Relaxed structures: Ta2WMoN4

Hydrostatic pressure was applied to Ta2WMoN4. The atoms and the lattice relaxed at each pressure.

Ta2WMoN4 (P3m1), relaxed in r2SCAN-L (VASP):
{"group": "P3m1", "cell": {"a": 2.891, "c": 11.66}, "sites": [["Mo", "1a", 0, 0, 0.5016], ["N", "1b", "1/3", "2/3", 0.6243], ["N", "1b", "1/3", "2/3", 0.8702], ["N", "1c", "2/3", "1/3", 0.1357], ["N", "1c", "2/3", "1/3", 0.3675], ["Ta", "1a", 0, 0, 0], ["Ta", "1a", 0, 0, 0.7475], ["W", "1a", 0, 0, 0.2531]]}

Ta2WMoN4 (P3m1), relaxed in LDA (SIESTA):
{"group": "P3m1", "cell": {"a": 2.855, "c": 11.442}, "sites": [["Mo", "1a", 0, 0, 0.5006], ["N", "1b", "1/3", "2/3", 0.6241], ["N", "1b", "1/3", "2/3", 0.871], ["N", "1c", "2/3", "1/3", 0.1341], ["N", "1c", "2/3", "1/3", 0.3693], ["Ta", "1a", 0, 0, 0.0004], ["Ta", "1a", 0, 0, 0.7475], ["W", "1a", 0, 0, 0.253]]}

Ta2WMoN4 (P3m1), at 2 GPa, relaxed in r2SCAN (VASP):
{"group": "P3m1", "cell": {"a": 2.878, "c": 11.603}, "sites": [["Mo", "1a", 0, 0, 0.5014], ["N", "1b", "1/3", "2/3", 0.6242], ["N", "1b", "1/3", "2/3", 0.8704], ["N", "1c", "2/3", "1/3", 0.1357], ["N", "1c", "2/3", "1/3", 0.3677], ["Ta", "1a", 0, 0, 0.0001], ["Ta", "1a", 0, 0, 0.7475], ["W", "1a", 0, 0, 0.2531]]}

Ta2WMoN4 (P3m1), at 2 GPa, relaxed in PBEsol (VASP):
{"group": "P3m1", "cell": {"a": 2.866, "c": 11.504}, "sites": [["Mo", "1a", 0, 0, 0.5007], ["N", "1b", "1/3", "2/3", 0.6233], ["N", "1b", "1/3", "2/3", 0.8708], ["N", "1c", "2/3", "1/3", 0.1348], ["N", "1c", "2/3", "1/3", 0.3693], ["Ta", "1a", 0, 0, 0.0004], ["Ta", "1a", 0, 0, 0.7473], ["W", "1a", 0, 0, 0.2534]]}

Ta2WMoN4 (P3m1), at 2 GPa, relaxed in r2SCAN-L (VASP):
{"group": "P3m1", "cell": {"a": 2.886, "c": 11.64}, "sites": [["Mo", "1a", 0, 0, 0.5015], ["N", "1b", "1/3", "2/3", 0.6243], ["N", "1b", "1/3", "2/3", 0.8703], ["N", "1c", "2/3", "1/3", 0.1356], ["N", "1c", "2/3", "1/3", 0.3677], ["Ta", "1a", 0, 0, 0.0001], ["Ta", "1a", 0, 0, 0.7475], ["W", "1a", 0, 0, 0.2531]]}

Ta2WMoN4 (P3m1), at 2 GPa, relaxed in LDA (SIESTA):
{"group": "P3m1", "cell": {"a": 2.85, "c": 11.427}, "sites": [["Mo", "1a", 0, 0, 0.5005], ["N", "1b", "1/3", "2/3", 0.6241], ["N", "1b", "1/3", "2/3", 0.871], ["N", "1c", "2/3", "1/3", 0.134], ["N", "1c", "2/3", "1/3", 0.3694], ["Ta", "1a", 0, 0, 0.0004], ["Ta", "1a", 0, 0, 0.7475], ["W", "1a", 0, 0, 0.253]]}

Ta2WMoN4 (P3m1), at 4 GPa, relaxed in r2SCAN (VASP):
{"group": "P3m1", "cell": {"a": 2.873, "c": 11.584}, "sites": [["Mo", "1a", 0, 0, 0.5014], ["N", "1b", "1/3", "2/3", 0.6241], ["N", "1b", "1/3", "2/3", 0.8704], ["N", "1c", "2/3", "1/3", 0.1356], ["N", "1c", "2/3", "1/3", 0.3678], ["Ta", "1a", 0, 0, 0.0001], ["Ta", "1a", 0, 0, 0.7475], ["W", "1a", 0, 0, 0.2531]]}

Ta2WMoN4 (P3m1), at 4 GPa, relaxed in PBEsol (VASP):
{"group": "P3m1", "cell": {"a": 2.86, "c": 11.487}, "sites": [["Mo", "1a", 0, 0, 0.5006], ["N", "1b", "1/3", "2/3", 0.6233], ["N", "1b", "1/3", "2/3", 0.8709], ["N", "1c", "2/3", "1/3", 0.1347], ["N", "1c", "2/3", "1/3", 0.3694], ["Ta", "1a", 0, 0, 0.0004], ["Ta", "1a", 0, 0, 0.7473], ["W", "1a", 0, 0, 0.2534]]}

Ta2WMoN4 (P3m1), at 4 GPa, relaxed in r2SCAN-L (VASP):
{"group": "P3m1", "cell": {"a": 2.88, "c": 11.62}, "sites": [["Mo", "1a", 0, 0, 0.5014], ["N", "1b", "1/3", "2/3", 0.6242], ["N", "1b", "1/3", "2/3", 0.8704], ["N", "1c", "2/3", "1/3", 0.1355], ["N", "1c", "2/3", "1/3", 0.3679], ["Ta", "1a", 0, 0, 0.0001], ["Ta", "1a", 0, 0, 0.7475], ["W", "1a", 0, 0, 0.2531]]}

Ta2WMoN4 (P3m1), at 4 GPa, relaxed in LDA (SIESTA):
{"group": "P3m1", "cell": {"a": 2.845, "c": 11.411}, "sites": [["Mo", "1a", 0, 0, 0.5005], ["N", "1b", "1/3", "2/3", 0.6241], ["N", "1b", "1/3", "2/3", 0.8711], ["N", "1c", "2/3", "1/3", 0.134], ["N", "1c", "2/3", "1/3", 0.3695], ["Ta", "1a", 0, 0, 0.0004], ["Ta", "1a", 0, 0, 0.7475], ["W", "1a", 0, 0, 0.253]]}

Ta2WMoN4 (P3m1), at 8 GPa, relaxed in r2SCAN (VASP):
{"group": "P3m1", "cell": {"a": 2.862, "c": 11.549}, "sites": [["Mo", "1a", 0, 0, 0.5012], ["N", "1b", "1/3", "2/3", 0.6241], ["N", "1b", "1/3", "2/3", 0.8705], ["N", "1c", "2/3", "1/3", 0.1354], ["N", "1c", "2/3", "1/3", 0.3681], ["Ta", "1a", 0, 0, 0.0001], ["Ta", "1a", 0, 0, 0.7475], ["W", "1a", 0, 0, 0.2531]]}

Ta2WMoN4 (P3m1), at 8 GPa, relaxed in PBEsol (VASP):
{"group": "P3m1", "cell": {"a": 2.85, "c": 11.454}, "sites": [["Mo", "1a", 0, 0, 0.5006], ["N", "1b", "1/3", "2/3", 0.6232], ["N", "1b", "1/3", "2/3", 0.871], ["N", "1c", "2/3", "1/3", 0.1346], ["N", "1c", "2/3", "1/3", 0.3696], ["Ta", "1a", 0, 0, 0.0005], ["Ta", "1a", 0, 0, 0.7473], ["W", "1a", 0, 0, 0.2533]]}

Ta2WMoN4 (P3m1), at 8 GPa, relaxed in r2SCAN-L (VASP):
{"group": "P3m1", "cell": {"a": 2.869, "c": 11.583}, "sites": [["Mo", "1a", 0, 0, 0.5012], ["N", "1b", "1/3", "2/3", 0.6241], ["N", "1b", "1/3", "2/3", 0.8705], ["N", "1c", "2/3", "1/3", 0.1353], ["N", "1c", "2/3", "1/3", 0.3682], ["Ta", "1a", 0, 0, 0.0001], ["Ta", "1a", 0, 0, 0.7475], ["W", "1a", 0, 0, 0.2531]]}

Ta2WMoN4 (P3m1), at 8 GPa, relaxed in LDA (SIESTA):
{"group": "P3m1", "cell": {"a": 2.835, "c": 11.381}, "sites": [["Mo", "1a", 0, 0, 0.5005], ["N", "1b", "1/3", "2/3", 0.624], ["N", "1b", "1/3", "2/3", 0.8711], ["N", "1c", "2/3", "1/3", 0.1338], ["N", "1c", "2/3", "1/3", 0.3696], ["Ta", "1a", 0, 0, 0.0004], ["Ta", "1a", 0, 0, 0.7476], ["W", "1a", 0, 0, 0.253]]}
